Computed properties of NbRuMo2 (P4/mmm)

NbRuMo2 was modelled from NbWMo2 (P4/mmm) by replacing W by Ru.

Our DFT code relaxed the cell in r2SCAN, with our DFT code's soft PAW datasets, plane waves to 500 eV, Gaussian smearing of 0.1 eV. A copy was also relaxed with the hybrid HSE06 (our DFT code).

Computing times, on virtual CPUs of a shared AMD EPYC server
Method | k-points | One run
r2SCAN (our DFT code) | 8×8×11 | 22 s on 1 CPU
r2SCAN+rVV10 (VASP) | 8×8×11 | not given
HSE06 (our DFT code) | 7×7×9 | 47 s on 2 CPUs
One run is the wall time to compute the 4-atom cell from scratch, at fixed geometry with those k-points, plus any analysis of its bands, orbitals and charges, which differs between methods.

A machine-learned potential finds that this structure, once disturbed, distorts and gains at least 12 meV per atom. The plasma energy is the unscreened one, from the bands' slopes on the Fermi surface, which was sampled on a fine grid of its own, and not on the k-mesh. It is not the plasmon's energy, which is shifted by transitions between bands. Among metals that have been measured, Drude fits to optical data mostly come within 10% of such values for simple and noble metals. They are up to about 40% lower for transition metals and their compounds, and lower still for strongly correlated ones. The mean over directions is a root mean square. The product ρλ of resistivity and mean free path follows from the Fermi surface alone, which was sampled on a fine grid of its own, and not on the k-mesh. It assumes one mean free path λ for all electrons, and gives neither ρ nor λ by itself. The smaller it is, the less resistivity a thin film's or wire's surfaces add. As a guide to real films it is rough: among metals that have been measured, fits to resistivity against thickness match it for some, and are larger for most, at times tenfold. The mean over directions is a harmonic one. HSE06 tends to make a metal's bands too wide and its moments too large, so a GGA is often nearer to measurement.

The crystal is tetragonal, P4/mmm (No. 123), with a = 4.472 Å, c = 3.128 Å. Its sites are Nb 1a (0, 0, 0); Mo 2e (0, 1/2, 1/2); Ru 1c (1/2, 1/2, 0).

At 0 K, PBEsol in our DFT code finds it unstable, with imaginary vibration at the zone centre (down to 50i cm⁻¹). In r2SCAN it is unstable against its elements.

Property | Method and value
Formation energy (eV/atom) | r2SCAN gives 0.043, HSE06 gives 0.047
Volume per atom (Å³) | r2SCAN gives 15.64, HSE06 gives 15.41
Drude plasma energy (mean over directions), in eV | r2SCAN gives 5.85
Resistivity times mean free path, ρλ (mean over directions), in 10⁻¹⁶ Ω m² | r2SCAN gives 7.11

It has no band gap in r2SCAN, and the states at the Fermi level are mainly Mo d and Ru d. It has none in HSE06 either.